Relaxed structures: In2Al8As5Sb5

In In2Al8As5Sb5, one In atom in 4 (next to 3 As and 1 Sb) was replaced by Ge or Sn. All runs used one cell of 40 atoms, in which the atoms and the lattice relaxed.

In2Al8As5Sb5 (P1), relaxed in r2SCAN (our DFT code):
40
Lattice="-0.5201 -4.2479 7.3462 0.5203 -4.2496 -7.3471 17.3905 2.124 0.011" pbc="T T T"
Sb 11.688 -2.126 -5.305
Al 14.352 -2.125 -5.229
Sb 4.766 -4.252 -4.555
Al 7.387 -4.248 -4.286
Sb 15.126 -4.25 -3.846
Al 0.368 -2.124 -3.674
As 8.066 -2.124 -3.091
Al 10.554 -2.125 -2.909
As 0.896 -4.249 -2.359
In 3.518 -4.249 -2.114
Sb 11.474 -4.25 -1.643
Sb 11.474 -0.001 -1.643
Al 14.127 -4.249 -1.361
Al 14.127 0 -1.361
As 4.489 -6.374 -0.958
As 4.489 -2.125 -0.958
Al 6.95 -6.373 -0.843
Al 6.95 -2.124 -0.842
As 14.83 -6.373 -0.172
As 14.83 -2.125 -0.172
Al 17.319 -6.373 0.018
Al 17.319 -2.124 0.018
Sb 7.734 -4.248 0.536
Sb 7.734 0.001 0.536
Al 10.363 -4.249 0.725
Al 10.363 0 0.725
As 0.639 -6.373 1.241
As 0.639 -2.124 1.241
In 3.298 -6.375 1.348
In 3.298 -2.126 1.348
Sb 11.168 -2.125 2.042
Al 13.832 -2.125 2.118
Sb 4.246 -4.251 2.791
Al 6.867 -4.247 3.061
Sb 14.605 -4.249 3.501
Al -0.152 -2.123 3.673
As 7.546 -2.123 4.256
Al 10.033 -2.124 4.437
As 0.376 -4.248 4.988
In 2.997 -4.248 5.233

In2Al8As5Sb5 (P1), relaxed in PBEsol (our DFT code):
40
Lattice="-0.5189 -4.2381 7.3296 0.5192 -4.2408 -7.3312 17.3228 2.1191 0.009" pbc="T T T"
Sb 11.641 -2.122 -5.293
Al 14.296 -2.121 -5.219
Sb 4.745 -4.244 -4.543
Al 7.36 -4.239 -4.276
Sb 15.07 -4.241 -3.84
Al 0.375 -2.12 -3.668
As 8.034 -2.119 -3.086
Al 10.515 -2.121 -2.902
As 0.885 -4.239 -2.355
In 3.495 -4.24 -2.11
Sb 11.436 -4.241 -1.642
Sb 11.436 -0.001 -1.641
Al 14.08 -4.24 -1.36
Al 14.08 -0.001 -1.359
As 4.464 -6.36 -0.961
As 4.464 -2.12 -0.961
Al 6.921 -6.358 -0.844
Al 6.921 -2.119 -0.843
As 14.774 -6.36 -0.174
As 14.774 -2.12 -0.173
Al 17.258 -6.359 0.018
Al 17.258 -2.12 0.019
Sb 7.697 -4.238 0.533
Sb 7.696 0.001 0.534
Al 10.321 -4.24 0.72
Al 10.321 0 0.721
As 0.641 -6.359 1.238
As 0.64 -2.119 1.239
In 3.289 -6.362 1.343
In 3.289 -2.123 1.344
Sb 11.122 -2.12 2.037
Al 13.777 -2.12 2.112
Sb 4.226 -4.243 2.787
Al 6.841 -4.237 3.054
Sb 14.55 -4.24 3.491
Al -0.144 -2.118 3.663
As 7.515 -2.117 4.245
Al 9.996 -2.119 4.429
As 0.366 -4.238 4.976
In 2.976 -4.239 5.22

In2Al8As5Sb5 (P1), relaxed in N12 (VASP):
40
Lattice="-0.5156 -4.2125 7.2858 0.5156 -4.2146 -7.287 17.233 2.1066 0.0106" pbc="T T T"
Sb 11.581 -2.109 -5.257
Al 14.219 -2.105 -5.188
Sb 4.734 -4.218 -4.519
Al 7.33 -4.219 -4.249
Sb 14.986 -4.212 -3.817
Al 0.363 -2.103 -3.646
As 7.99 -2.111 -3.062
Al 10.451 -2.107 -2.882
As 0.877 -4.21 -2.342
In 3.485 -4.216 -2.099
Sb 11.377 -4.214 -1.634
Sb 11.377 0 -1.634
Al 14.007 -4.208 -1.35
Al 14.007 0.005 -1.35
As 4.45 -6.323 -0.948
As 4.45 -2.109 -0.948
Al 6.887 -6.323 -0.832
Al 6.887 -2.109 -0.832
As 14.691 -6.316 -0.172
As 14.691 -2.102 -0.172
Al 17.156 -6.319 0.016
Al 17.156 -2.106 0.016
Sb 7.673 -4.216 0.532
Sb 7.673 -0.002 0.533
Al 10.281 -4.214 0.717
Al 10.281 -0.001 0.717
As 0.621 -6.319 1.229
As 0.621 -2.106 1.229
In 3.263 -6.323 1.338
In 3.263 -2.109 1.338
Sb 11.065 -2.108 2.03
Al 13.704 -2.104 2.098
Sb 4.218 -4.217 2.768
Al 6.814 -4.218 3.038
Sb 14.471 -4.211 3.469
Al -0.153 -2.102 3.64
As 7.474 -2.11 4.224
Al 9.936 -2.106 4.405
As 0.361 -4.209 4.944
In 2.969 -4.215 5.187

In2Al8As5Sb5 (P1), relaxed in HSE06 (our DFT code):
40
Lattice="-0.5197 -4.2443 7.338 0.5195 -4.2442 -7.3379 17.4074 2.1225 0.0133" pbc="T T T"
Sb 11.7 -2.122 -5.297
Al 14.362 -2.122 -5.218
Sb 4.77 -4.244 -4.549
Al 7.392 -4.244 -4.282
Sb 15.138 -4.244 -3.838
Al 0.363 -2.122 -3.669
As 8.072 -2.122 -3.086
Al 10.563 -2.122 -2.905
As 0.904 -4.244 -2.356
In 3.525 -4.244 -2.111
Sb 11.483 -4.244 -1.64
Sb 11.483 0 -1.64
Al 14.136 -4.244 -1.359
Al 14.136 0 -1.36
As 4.491 -6.366 -0.952
As 4.491 -2.122 -0.952
Al 6.958 -6.366 -0.837
Al 6.958 -2.122 -0.837
As 14.842 -6.366 -0.17
As 14.842 -2.122 -0.17
Al 17.335 -6.366 0.02
Al 17.335 -2.122 0.02
Sb 7.745 -4.244 0.537
Sb 7.746 0 0.537
Al 10.373 -4.245 0.726
Al 10.373 0 0.726
As 0.643 -6.366 1.241
As 0.643 -2.122 1.241
In 3.301 -6.367 1.351
In 3.301 -2.122 1.351
Sb 11.18 -2.122 2.041
Al 13.843 -2.122 2.119
Sb 4.251 -4.245 2.789
Al 6.872 -4.244 3.056
Sb 14.619 -4.244 3.499
Al -0.157 -2.122 3.669
As 7.553 -2.122 4.252
Al 10.043 -2.122 4.433
As 0.384 -4.244 4.981
In 3.005 -4.244 5.227

Ge substituting for In (next to 3 As and 1 Sb) in In2Al8As5Sb5 (P1), 1 in 4, relaxed in r2SCAN (our DFT code) (doubtful: the k-mesh, or the interpolation on it, may be too coarse):
40
Lattice="-0.5178 -4.2694 7.3153 0.5189 -4.2703 -7.3158 17.2955 2.1327 0.0085" pbc="T T T"
Sb 11.612 -2.138 -5.287
Al 14.276 -2.139 -5.199
Sb 4.66 -4.272 -4.432
Al 7.315 -4.271 -4.213
Sb 15.08 -4.255 -3.819
Al 0.412 -2.136 -3.667
As 8.013 -2.132 -3.075
Al 10.496 -2.134 -2.891
As 1.03 -4.268 -2.363
Ge 3.536 -4.271 -2.036
Sb 11.419 -4.27 -1.651
Sb 11.388 -0.003 -1.621
Al 14.066 -4.27 -1.346
Al 14.045 -0.004 -1.335
As 4.411 -6.384 -1.01
As 4.404 -2.156 -1.013
Al 6.894 -6.397 -0.847
Al 6.883 -2.145 -0.848
As 14.74 -6.407 -0.172
As 14.775 -2.137 -0.179
Al 17.221 -6.407 -0.001
Al 17.264 -2.135 0.003
Sb 7.689 -4.268 0.52
Sb 7.606 -0.004 0.551
Al 10.319 -4.266 0.717
Al 10.262 -0.007 0.744
As 0.623 -6.408 1.214
As 0.627 -2.131 1.212
In 3.26 -6.411 1.343
In 3.262 -2.134 1.343
Sb 11.13 -2.135 2.028
Al 13.807 -2.136 2.124
Sb 4.243 -4.273 2.741
Al 6.854 -4.27 3.051
Sb 14.545 -4.289 3.505
Al -0.094 -2.131 3.645
As 7.504 -2.139 4.238
Al 9.991 -2.138 4.418
As 0.362 -4.268 4.943
In 2.966 -4.268 5.161

Ge substituting for In (next to 3 As and 1 Sb) in In2Al8As5Sb5 (P1), 1 in 4, relaxed in PBEsol (our DFT code) (doubtful: the k-mesh, or the interpolation on it, may be too coarse):
40
Lattice="-0.5188 -4.2604 7.302 0.5206 -4.2622 -7.3029 17.2188 2.1269 -0.0001" pbc="T T T"
Sb 11.555 -2.141 -5.287
Al 14.211 -2.14 -5.193
Sb 4.643 -4.266 -4.455
Al 7.288 -4.264 -4.211
Sb 15.025 -4.245 -3.814
Al 0.419 -2.133 -3.657
As 7.98 -2.132 -3.077
Al 10.457 -2.132 -2.89
As 1.03 -4.258 -2.355
Ge 3.519 -4.263 -2.067
Sb 11.382 -4.262 -1.655
Sb 11.341 -0.004 -1.625
Al 14.019 -4.262 -1.346
Al 13.989 -0.006 -1.332
As 4.38 -6.35 -1.01
As 4.372 -2.173 -1.015
Al 6.863 -6.373 -0.856
Al 6.848 -2.154 -0.859
As 14.672 -6.396 -0.175
As 14.712 -2.134 -0.183
Al 17.148 -6.395 -0.004
Al 17.195 -2.132 -0.001
Sb 7.657 -4.259 0.517
Sb 7.544 -0.006 0.534
Al 10.283 -4.256 0.709
Al 10.199 -0.011 0.728
As 0.614 -6.393 1.214
As 0.619 -2.127 1.211
In 3.239 -6.381 1.342
In 3.241 -2.149 1.34
Sb 11.085 -2.126 2.017
Al 13.755 -2.13 2.12
Sb 4.228 -4.265 2.753
Al 6.838 -4.261 3.046
Sb 14.476 -4.285 3.496
Al -0.079 -2.125 3.642
As 7.472 -2.131 4.224
Al 9.953 -2.133 4.404
As 0.346 -4.26 4.938
In 2.938 -4.259 5.161

Ge substituting for In (next to 3 As and 1 Sb) in In2Al8As5Sb5 (P1), 1 in 4, relaxed in N12 (VASP) (doubtful: the k-mesh, or the interpolation on it, may be too coarse):
40
Lattice="-0.5124 -4.2309 7.2603 0.5137 -4.2318 -7.2607 17.1388 2.1131 0.0098" pbc="T T T"
Sb 11.504 -2.125 -5.245
Al 14.143 -2.121 -5.162
Sb 4.639 -4.235 -4.423
Al 7.265 -4.237 -4.18
Sb 14.948 -4.212 -3.787
Al 0.397 -2.115 -3.637
As 7.941 -2.117 -3.052
Al 10.398 -2.115 -2.868
As 1.014 -4.225 -2.342
Ge 3.51 -4.233 -2.047
Sb 11.32 -4.232 -1.64
Sb 11.282 -0.001 -1.612
Al 13.944 -4.228 -1.335
Al 13.915 0.001 -1.322
As 4.381 -6.312 -0.996
As 4.377 -2.155 -0.998
Al 6.843 -6.333 -0.84
Al 6.834 -2.139 -0.842
As 14.6 -6.346 -0.17
As 14.631 -2.113 -0.18
Al 17.057 -6.35 0.004
Al 17.096 -2.118 0.005
Sb 7.633 -4.232 0.527
Sb 7.532 -0.007 0.542
Al 10.241 -4.227 0.715
Al 10.164 -0.009 0.733
As 0.599 -6.349 1.207
As 0.604 -2.114 1.204
In 3.219 -6.344 1.334
In 3.221 -2.127 1.333
Sb 11.034 -2.111 2.014
Al 13.689 -2.109 2.108
Sb 4.213 -4.236 2.731
Al 6.799 -4.236 3.035
Sb 14.401 -4.248 3.48
Al -0.085 -2.109 3.622
As 7.435 -2.122 4.206
Al 9.896 -2.118 4.382
As 0.349 -4.23 4.912
In 2.938 -4.233 5.13

Ge substituting for In (next to 3 As and 1 Sb) in In2Al8As5Sb5 (P1), 1 in 4, relaxed in HSE06 (our DFT code):
40
Lattice="-0.5137 -4.2499 7.3189 0.5141 -4.2479 -7.3177 17.3479 2.1236 0.0222" pbc="T T T"
Sb 11.652 -2.126 -5.275
Al 14.314 -2.125 -5.193
Sb 4.684 -4.246 -4.471
Al 7.329 -4.249 -4.233
Sb 15.113 -4.239 -3.816
Al 0.397 -2.127 -3.664
As 8.034 -2.123 -3.069
Al 10.524 -2.124 -2.884
As 1.001 -4.247 -2.362
Ge 3.542 -4.252 -2.076
Sb 11.449 -4.248 -1.632
Sb 11.431 -0.001 -1.616
Al 14.099 -4.248 -1.348
Al 14.087 -0.002 -1.345
As 4.433 -6.34 -0.981
As 4.429 -2.162 -0.988
Al 6.914 -6.372 -0.832
Al 6.908 -2.13 -0.834
As 14.788 -6.374 -0.163
As 14.815 -2.125 -0.173
Al 17.274 -6.373 0.019
Al 17.307 -2.123 0.011
Sb 7.718 -4.249 0.533
Sb 7.667 -0.004 0.554
Al 10.346 -4.247 0.733
Al 10.313 -0.007 0.749
As 0.633 -6.373 1.225
As 0.636 -2.122 1.223
In 3.274 -2.131 1.349
In 3.272 -6.365 1.351
Sb 11.161 -2.126 2.046
Al 13.832 -2.126 2.127
Sb 4.248 -4.248 2.773
Al 6.862 -4.249 3.053
Sb 14.593 -4.261 3.506
Al -0.113 -2.119 3.653
As 7.524 -2.127 4.249
Al 10.017 -2.127 4.431
As 0.38 -4.248 4.958
In 2.987 -4.249 5.198

Sn substituting for In (next to 3 As and 1 Sb) in In2Al8As5Sb5 (P1), 1 in 4, relaxed in r2SCAN (our DFT code) (doubtful: the k-mesh, or the interpolation on it, may be too coarse):
40
Lattice="-0.5093 -4.2651 7.3495 0.5203 -4.2778 -7.356 17.365 2.1132 0.0235" pbc="T T T"
Sb 11.67 -2.152 -5.307
Al 14.337 -2.163 -5.218
Sb 4.771 -4.281 -4.599
Al 7.411 -4.287 -4.251
Sb 15.115 -4.292 -3.832
As 8.057 -2.147 -3.084
Al 10.549 -2.149 -2.907
As 0.911 -4.266 -2.384
Sn 3.557 -4.277 -2.101
Sb 11.463 -4.285 -1.651
Sb 11.452 -0.015 -1.639
Al 14.118 -4.295 -1.343
Al 14.11 -0.023 -1.338
As 4.489 -6.451 -0.94
As 4.478 -2.102 -0.935
Al 6.975 -6.416 -0.838
Al 6.962 -2.151 -0.835
As 14.803 -6.43 -0.165
As 14.809 -2.158 -0.166
Al 17.286 -6.426 0.004
Al 17.291 -2.151 0.02
Sb 7.734 -4.282 0.541
Sb 7.707 -0.014 0.554
Al 10.373 -4.281 0.728
Al 10.354 -0.013 0.74
As 0.609 -6.403 1.214
As 0.604 -2.132 1.219
In 3.241 -6.386 1.364
In 3.237 -2.167 1.371
Sb 11.17 -2.147 2.044
Al 13.842 -2.158 2.139
Sb 4.269 -4.277 2.784
Al 6.896 -4.28 3.079
Sb 14.596 -4.302 3.522
Al -0.128 -6.383 3.656
Al -0.131 -2.14 3.659
As 7.546 -2.148 4.267
Al 10.04 -2.145 4.443
As 0.364 -4.263 4.976
In 2.968 -4.269 5.197

Sn substituting for In (next to 3 As and 1 Sb) in In2Al8As5Sb5 (P1), 1 in 4, relaxed in PBEsol (our DFT code) (doubtful: the k-mesh, or the interpolation on it, may be too coarse):
40
Lattice="-0.5078 -4.254 7.342 0.5226 -4.2572 -7.3428 17.3026 2.0975 0.0168" pbc="T T T"
Sb 11.624 -2.148 -5.302
Al 14.283 -2.162 -5.213
Sb 4.767 -4.261 -4.631
Al 7.398 -4.276 -4.251
Sb 15.066 -4.279 -3.825
As 8.031 -2.145 -3.083
Al 10.517 -2.145 -2.903
As 0.916 -4.25 -2.374
Sn 3.555 -4.264 -2.14
Sb 11.433 -4.269 -1.645
Sb 11.416 -0.015 -1.642
Al 14.079 -4.288 -1.341
Al 14.066 -0.03 -1.339
As 4.466 -6.407 -0.927
As 4.452 -2.112 -0.934
Al 6.95 -6.39 -0.84
Al 6.933 -2.161 -0.844
As 14.754 -6.414 -0.161
As 14.76 -2.158 -0.171
Al 17.233 -6.411 0.008
Al 17.237 -2.156 0.02
Sb 7.708 -4.271 0.546
Sb 7.663 -0.022 0.54
Al 10.34 -4.266 0.729
Al 10.306 -0.02 0.727
As 0.608 -6.379 1.222
As 0.6 -2.126 1.223
In 3.227 -6.339 1.373
In 3.22 -2.18 1.367
Sb 11.132 -2.137 2.043
Al 13.797 -2.158 2.132
Sb 4.256 -4.255 2.812
Al 6.88 -4.272 3.078
Sb 14.546 -4.296 3.518
Al -0.12 -6.363 3.656
Al -0.126 -2.138 3.656
As 7.521 -2.145 4.26
Al 10.008 -2.14 4.437
As 0.352 -4.249 4.976
In 2.945 -4.255 5.215

Sn substituting for In (next to 3 As and 1 Sb) in In2Al8As5Sb5 (P1), 1 in 4, relaxed in N12 (VASP) (doubtful: the k-mesh, or the interpolation on it, may be too coarse):
40
Lattice="-0.5062 -4.228 7.2984 0.5188 -4.2324 -7.3001 17.2125 2.0892 0.017" pbc="T T T"
Sb 11.563 -2.132 -5.267
Al 14.205 -2.141 -5.188
Sb 4.76 -4.236 -4.598
Al 7.37 -4.252 -4.226
Sb 14.975 -4.249 -3.809
As 7.989 -2.134 -3.061
Al 10.454 -2.131 -2.883
As 0.897 -4.227 -2.361
Sn 3.533 -4.238 -2.127
Sb 11.374 -4.242 -1.636
Sb 11.359 -0.012 -1.635
Al 14.007 -4.254 -1.333
Al 13.996 -0.02 -1.332
As 4.445 -6.369 -0.922
As 4.435 -2.1 -0.928
Al 6.906 -6.352 -0.833
Al 6.895 -2.144 -0.836
As 14.676 -6.367 -0.162
As 14.677 -2.137 -0.171
Al 17.138 -6.368 0.007
Al 17.136 -2.141 0.023
Sb 7.674 -4.245 0.539
Sb 7.639 -0.02 0.536
Al 10.287 -4.242 0.722
Al 10.266 -0.017 0.723
As 0.597 -6.342 1.217
As 0.591 -2.116 1.218
In 3.212 -6.302 1.368
In 3.206 -2.163 1.362
Sb 11.062 -2.126 2.034
Al 13.711 -2.138 2.112
Sb 4.256 -4.229 2.79
Al 6.859 -4.248 3.061
Sb 14.461 -4.261 3.491
Al -0.132 -6.324 3.635
Al -0.14 -2.125 3.634
As 7.478 -2.132 4.24
Al 9.944 -2.124 4.415
As 0.346 -4.223 4.944
In 2.936 -4.23 5.174

Sn substituting for In (next to 3 As and 1 Sb) in In2Al8As5Sb5 (P1), 1 in 4, relaxed in HSE06 (our DFT code):
40
Lattice="-0.5064 -4.26 7.3319 0.5054 -4.2612 -7.3326 17.426 2.1322 0.0469" pbc="T T T"
Sb 11.711 -2.117 -5.268
Al 14.375 -2.125 -5.19
Sb 4.754 -4.261 -4.49
Al 7.399 -4.26 -4.22
Sb 15.143 -4.261 -3.819
As 8.082 -2.121 -3.061
Al 10.579 -2.123 -2.875
As 0.865 -4.262 -2.403
Sn 3.527 -4.26 -1.989
Sb 11.494 -4.26 -1.626
Sb 11.49 0.001 -1.602
Al 14.152 -4.26 -1.336
Al 14.149 0.001 -1.33
As 4.512 -6.477 -0.918
As 4.514 -2.043 -0.918
Al 6.988 -6.41 -0.811
Al 6.992 -2.108 -0.809
As 14.852 -6.389 -0.153
As 14.854 -2.131 -0.153
Al 17.344 -2.129 0.027
Sb 7.754 -4.261 0.541
Sb 7.764 0.002 0.591
Al 10.388 -4.26 0.742
Al 10.401 0.004 0.778
As 0.627 -6.39 1.208
As 0.629 -2.13 1.206
In 3.268 -6.401 1.379
In 3.27 -2.121 1.379
Sb 11.199 -2.139 2.062
Al 13.863 -2.134 2.142
Sb 4.284 -4.261 2.751
Al 6.908 -4.26 3.069
Sb 14.643 -4.26 3.522
Al -0.151 -6.378 3.631
Al -0.155 -2.142 3.628
As 7.574 -2.138 4.271
Al 10.072 -2.135 4.455
As 0.377 -4.259 4.947
In 2.988 -4.259 5.158
Al 16.836 -2.127 7.359
